Ti4AlSi3 (I4/mmm)

This crystal was built from TiSi (Pmm2) by replacing 25% of the Si by Al in an ordered pattern.

How was it computed?
Structure relaxed by PBEsol in the program GPAW. Relaxed separately: the machine-learned potential MACE-MPA-0.

Computing times, on virtual CPUs of a shared server
Method | k-points | One run
PBEsol (GPAW) | 10×10×10 | 4.9 min on 8 CPUs
TPSS (VASP) | 10×10×10 | not given
MACE-MPA-0 | n/a | under 1 s on 1 CPU
One run is the wall time to compute the 8-atom cell from scratch, at fixed geometry with those k-points, plus any analysis of its bands, orbitals and charges, which differs between methods.

The density of states is a broadened average over interpolated bands, and can be 20% or more from the value at the Fermi level itself.

Where are the atoms?
Tetragonal, I4/mmm (No. 139), with a = 5.455 Å, c = 7.736 Å
Al 2a (0, 0, 0)
Si 4c (0, 1/2, 0), 2b (0, 0, 1/2)
Ti 8f (1/4, 1/4, 1/4)

What does the calculation predict?
Method | Formation energy (eV/atom) | Bulk modulus (GPa) | Density of states within 0.4 eV of E_F (states/eV per atom)
PBEsol | −0.571 | n/a | 0.63
MACE-MPA-0 | −0.527 | 149 | n/a

What is known of its stability?
At 0 K, local-orbital PBE in the program CP2K finds no imaginary vibration at the zone centre, though MACE-MPA-0 finds it unstable, with imaginary vibration at the zone centre (down to 85i cm⁻¹).